Relaxed structures: NaLiTaNbO6

One point defect at a time was put into NaLiTaNbO6: Li vacancy; Nb-on-Na antisite; Ta vacancy. The perfect cell has 40 atoms. Its lattice was held, and the atoms relaxed.

A neutral Li vacancy in NaLiTaNbO6 (R3), 40-atom cell, spin-polarized, relaxed in PBEsol:
{"group": "R3", "cell": {"a": 10.557, "c": 14.855}, "sites": [["Li", "9b", 0.0065, 0.5066, 0.6461], ["Na", "3a", 0, 0, 0.3593], ["Na", "9b", 0.0116, 0.5054, 0.3619], ["Nb", "3a", 0, 0, 0.8516], ["Nb", "9b", 0.002, 0.4995, 0.851], ["O", "9b", 0.0044, 0.8039, 0.5745], ["O", "9b", 0.0065, 0.3183, 0.5738], ["O", "9b", 0.014, 0.8567, 0.2368], ["O", "9b", 0.0353, 0.1754, 0.0873], ["O", "9b", 0.0392, 0.6758, 0.0874], ["O", "9b", 0.1393, 0.4662, 0.0916], ["O", "9b", 0.1609, 0.0301, 0.7618], ["O", "9b", 0.1719, 0.1535, 0.9081], ["Ta", "3a", 0, 0, 0.1455], ["Ta", "9b", 0.0023, 0.5041, 0.1516]]}

A neutral Nb-on-Na antisite in NaLiTaNbO6 (R3), 40-atom cell, spin-polarized, relaxed in PBEsol:
{"group": "R3", "cell": {"a": 10.557, "c": 14.855}, "sites": [["Li", "3a", 0, 0, 0.6375], ["Li", "9b", 0.0282, 0.5196, 0.6482], ["Na", "9b", 0.0017, 0.4976, 0.3602], ["Nb", "3a", 0, 0, 0.3452], ["Nb", "3a", 0, 0, 0.8458], ["Nb", "9b", 0.0015, 0.5003, 0.8524], ["O", "9b", 0.0083, 0.3521, 0.2343], ["O", "9b", 0.0096, 0.8218, 0.5718], ["O", "9b", 0.0286, 0.86, 0.2582], ["O", "9b", 0.0315, 0.68, 0.0922], ["O", "9b", 0.0355, 0.1723, 0.0932], ["O", "9b", 0.1582, 0.4874, 0.0883], ["O", "9b", 0.1629, 0.0338, 0.7531], ["O", "9b", 0.1714, 0.1522, 0.9034], ["Ta", "3a", 0, 0, 0.1601], ["Ta", "9b", 0.0034, 0.5051, 0.1484]]}

A neutral Ta vacancy in NaLiTaNbO6 (R3), 40-atom cell, spin-polarized, relaxed in PBEsol:
{"group": "R3", "cell": {"a": 10.557, "c": 14.855}, "sites": [["Li", "3a", 0, 0, 0.6402], ["Li", "9b", 0.1578, 0.3418, 0.9708], ["Na", "3a", 0, 0, 0.3406], ["Na", "9b", 0.1664, 0.8271, 0.6969], ["Nb", "3a", 0, 0, 0.8512], ["Nb", "9b", 0.004, 0.5172, 0.8606], ["O", "9b", 0.0007, 0.6937, 0.4303], ["O", "9b", 0.0034, 0.8236, 0.2508], ["O", "9b", 0.0165, 0.3476, 0.2388], ["O", "9b", 0.0182, 0.8335, 0.5728], ["O", "9b", 0.0645, 0.2263, 0.0821], ["O", "9b", 0.139, 0.4619, 0.0847], ["O", "9b", 0.1582, 0.0223, 0.7579], ["O", "9b", 0.1745, 0.1426, 0.9088], ["Ta", "9b", 0.1579, 0.3335, 0.4851]]}
